Tetragonal Nd2Mn3FeSi4 from first principles

The starting structure is Materials Project mp-1220287.

VASP relaxed the atoms and the lattice in PBE, with PBE PAW potentials (Si, Mn_pv, Fe_pv, Nd_3), a 520 eV cutoff, Gaussian smearing of 0.1 eV and 7×7×3 k-points along the computed cell's own vectors. The spins are collinear and spin–orbit coupling is left out, so no moment has an orbital part. An atom's moment is the part within a sphere round it, so the atoms' moments needn't add up to the cell's. In a test, such moments on V to Ni lay typically 0.2 to 0.4 μB from measured ordered moments. In a test, a search of spin orders like the one below ended with antiparallel spins for three in four known antiferromagnets, and with parallel ones for seven in eight ferromagnets.

Computing times, on virtual CPUs of a shared server
Method | k-points | Work | Runs | Total CPU time
PBE (VASP) | 7×7×3 | 1 cell of 10 atoms, relaxed | 5 | 68 min
A total includes any relaxation, mostly from another method's geometry, and further runs for band edges, spin states, other properties or references, whose cells and meshes can differ.

The 4f electrons of Nd are frozen in the core, as in Nd³⁺, so no computed moment includes theirs. By Hund's rules the free ion has 3.27 μB, from spin and orbit together, and a crystal's field can lower that. The PBE formation energy is against the pure elements, each relaxed by the same method, and has no fitted corrections. In a test on known compounds, such values lay typically 0.05 eV per atom from measured enthalpies, and over 0.18 in one case of ten. It doesn't show whether the crystal is stable against other compounds.

The crystal is tetragonal, P-4m2 (No. 115), with a = 3.957 Å, c = 10.421 Å. These and the sites are of the conventional cell, and the computed one has 10 atoms.

Element | Site | Position | Spin moment in PBE, without the 4f electrons of Nd (μB)
Si | 2g | 1/2, 0, 0.1219 | −0.06
Si | 2g | 1/2, 0, 0.3734 | −0.08
Mn | 1d | 0, 0, 1/2 | 1.77
Mn | 1a | 0, 0, 0 | 2.22
Mn | 1c | 1/2, 1/2, 1/2 | 2.05
Fe | 1b | 1/2, 1/2, 0 | 0.65
Nd | 2g | 0, 1/2, 0.2478 | −0.05

Property | Method and value
Net spin moment of the 10-atom cell, without the 4f electrons of Nd | PBE gives 6.24 μB
Formation energy | PBE gives −0.575 eV/atom
Volume | PBE gives 16.32 Å³ per atom

In PBE the state given has parallel spins, and no gap or one of under 0.1 eV. Its spins started with sizes of 4 μB on Mn and 3 μB on Fe. The crystal was first relaxed from a start with parallel spins, and two other patterns of signs were then tried at that geometry. The first state is the one given. The nearest other had antiparallel spins that cancel, and lay within 1 meV per atom of Fe or Mn of it, above or below. So small a difference leaves the true order open. The relaxation kept the symmetry of the atoms and their starting spins. Any distortions of under 0.02 Å were then averaged out.